Relaxed structures: Ti3MoZn2

In Ti3MoZn2, a fraction x of the Ti atoms was replaced by Zr. Every composition used one cell of 6 atoms with 3 of these sites, and the atoms and the lattice relaxed.

Ti3MoZn2 (Cmmm), relaxed in N12 (VASP):
{"group": "Cmmm", "cell": {"a": 4.399, "b": 12.978, "c": 3.211}, "sites": [["Mo", "2c", 0, 0.5, 0.5], ["Ti", "2a", 0, 0, 0], ["Ti", "4i", 0, 0.3404, 0], ["Zn", "4j", 0, 0.1693, 0.5]]}

Ti3MoZn2 (Cmmm), relaxed in HSE06 (our DFT code):
{"group": "Cmmm", "cell": {"a": 4.423, "b": 13.147, "c": 3.219}, "sites": [["Mo", "2c", 0, 0.5, 0.5], ["Ti", "2a", 0, 0, 0], ["Ti", "4i", 0, 0.3415, 0], ["Zn", "4j", 0, 0.1669, 0.5]]}

Ti3MoZn2 (Cmmm), relaxed in AM05 (SIESTA):
{"group": "Cmmm", "cell": {"a": 4.372, "b": 12.972, "c": 3.197}, "sites": [["Mo", "2c", 0, 0.5, 0.5], ["Ti", "2a", 0, 0, 0], ["Ti", "4i", 0, 0.3393, 0], ["Zn", "4j", 0, 0.1686, 0.5]]}

ZrTi2MoZn2 (Cmmm), relaxed in PBEsol (our DFT code):
{"group": "Cmmm", "cell": {"a": 4.473, "b": 13.262, "c": 3.264}, "sites": [["Mo", "2c", 0, 0.5, 0.5], ["Ti", "4i", 0, 0.3402, 0], ["Zn", "4j", 0, 0.1759, 0.5], ["Zr", "2a", 0, 0, 0]]}

ZrTi2MoZn2 (Cmmm), relaxed in N12 (VASP):
{"group": "Cmmm", "cell": {"a": 4.519, "b": 13.31, "c": 3.271}, "sites": [["Mo", "2c", 0, 0.5, 0.5], ["Ti", "4i", 0, 0.3417, 0], ["Zn", "4j", 0, 0.1781, 0.5], ["Zr", "2a", 0, 0, 0]]}

ZrTi2MoZn2 (Cmmm), relaxed in r2SCAN+SOC (our DFT code):
{"group": "Cmmm", "cell": {"a": 4.505, "b": 13.382, "c": 3.297}, "sites": [["Mo", "2c", 0, 0.5, 0.5], ["Ti", "4i", 0, 0.3397, 0], ["Zn", "4j", 0, 0.1752, 0.5], ["Zr", "2a", 0, 0, 0]]}

ZrTi2MoZn2 (Cmmm), relaxed in HSE06 (our DFT code):
{"group": "Cmmm", "cell": {"a": 4.541, "b": 13.509, "c": 3.263}, "sites": [["Mo", "2c", 0, 0.5, 0.5], ["Ti", "4i", 0, 0.3428, 0], ["Zn", "4j", 0, 0.1759, 0.5], ["Zr", "2a", 0, 0, 0]]}

ZrTi2MoZn2 (Cmmm), relaxed in AM05 (SIESTA):
{"group": "Cmmm", "cell": {"a": 4.473, "b": 13.281, "c": 3.257}, "sites": [["Mo", "2c", 0, 0.5, 0.5], ["Ti", "4i", 0, 0.3402, 0], ["Zn", "4j", 0, 0.1763, 0.5], ["Zr", "2a", 0, 0, 0]]}

Zr2TiMoZn2 (Cmmm), relaxed in PBEsol (our DFT code):
{"group": "Cmmm", "cell": {"a": 4.531, "b": 13.417, "c": 3.352}, "sites": [["Mo", "2c", 0, 0.5, 0.5], ["Ti", "2a", 0, 0, 0], ["Zn", "4j", 0, 0.1542, 0.5], ["Zr", "4i", 0, 0.3353, 0]]}

Zr2TiMoZn2 (Cmmm), relaxed in r2SCAN+SOC (our DFT code):
{"group": "Cmmm", "cell": {"a": 4.575, "b": 13.567, "c": 3.381}, "sites": [["Mo", "2c", 0, 0.5, 0.5], ["Ti", "2a", 0, 0, 0], ["Zn", "4j", 0, 0.153, 0.5], ["Zr", "4i", 0, 0.3355, 0]]}

Zr3MoZn2 (Cmmm), relaxed in PBEsol (our DFT code):
{"group": "Cmmm", "cell": {"a": 4.643, "b": 13.727, "c": 3.383}, "sites": [["Mo", "2c", 0, 0.5, 0.5], ["Zn", "4j", 0, 0.1667, 0.5], ["Zr", "2a", 0, 0, 0], ["Zr", "4i", 0, 0.3373, 0]]}

Zr3MoZn2 (Cmmm), relaxed in N12 (VASP):
{"group": "Cmmm", "cell": {"a": 4.682, "b": 13.773, "c": 3.4}, "sites": [["Mo", "2c", 0, 0.5, 0.5], ["Zn", "4j", 0, 0.1686, 0.5], ["Zr", "2a", 0, 0, 0], ["Zr", "4i", 0, 0.3382, 0]]}

Zr3MoZn2 (Cmmm), relaxed in r2SCAN+SOC (our DFT code):
{"group": "Cmmm", "cell": {"a": 4.694, "b": 13.873, "c": 3.414}, "sites": [["Mo", "2c", 0, 0.5, 0.5], ["Zn", "4j", 0, 0.1658, 0.5], ["Zr", "2a", 0, 0, 0], ["Zr", "4i", 0, 0.3373, 0]]}

Zr3MoZn2 (Cmmm), relaxed in HSE06 (our DFT code):
{"group": "Cmmm", "cell": {"a": 4.721, "b": 13.912, "c": 3.401}, "sites": [["Mo", "2c", 0, 0.5, 0.5], ["Zn", "4j", 0, 0.1666, 0.5], ["Zr", "2a", 0, 0, 0], ["Zr", "4i", 0, 0.3393, 0]]}

Zr3MoZn2 (Cmmm), relaxed in AM05 (SIESTA):
{"group": "Cmmm", "cell": {"a": 4.636, "b": 13.724, "c": 3.38}, "sites": [["Mo", "2c", 0, 0.5, 0.5], ["Zn", "4j", 0, 0.1677, 0.5], ["Zr", "2a", 0, 0, 0], ["Zr", "4i", 0, 0.3373, 0]]}
